Lu2Ru2GeSi (Pmn21)

Lu2Ru2GeSi was modelled from Y2Ru2GeSi (Pmn21; itself made from LuRuSi by substitution) by replacing Y by Lu.

We optimised the atoms and lattice with plane-wave PBE in GPAW, keeping the symmetry. For comparison we relaxed it with the machine-learned potential PET-OMAD-S.

Computing times, on virtual CPUs of a shared server
Method | k-points | One run
PBE (GPAW) | 7×5×5 | 3.6 min on 8 CPUs
LAK (VASP) | 7×5×5 | not given
PET-OMAD-S | n/a | under 1 s on 1 CPU
One run is the wall time to compute the 12-atom cell from scratch, at fixed geometry with those k-points, plus any analysis of its bands, orbitals and charges, which differs between methods.

The density of states is a broadened average over interpolated bands, and can be 20% or more from the value at the Fermi level itself.

The crystal is orthorhombic (Pmn21). Its primitive cell in POSCAR format:
Lu2Ru2GeSi
1.0
4.2771 0 0
0 0 -6.8926
0 7.2215 0
Si Ge Lu Ru
2 2 4 4
Direct
0.5 0.048 0.1085
0 0.952 0.6085
0.5 0.5447 0.3904
0 0.4553 0.8904
0.5 0.7482 0.8119
0 0.2518 0.3119
0.5 0.2395 0.6895
0 0.7605 0.1895
0 0.6004 0.5626
0.5 0.3996 0.0626
0 0.0872 0.937
0.5 0.9128 0.437

Method | Formation energy (eV/atom) | Volume per atom (Å³) | Bulk modulus (GPa) | Density of states within 0.4 eV of E_F (states/eV per atom)
PBE | −0.748 | 17.74 | n/a | 0.66
PET-OMAD-S | −0.827 | 17.10 | 134 | n/a

It has no band gap in PBE.

At 0 K, PET-OMAD-S finds no imaginary vibration in a supercell of 48 atoms.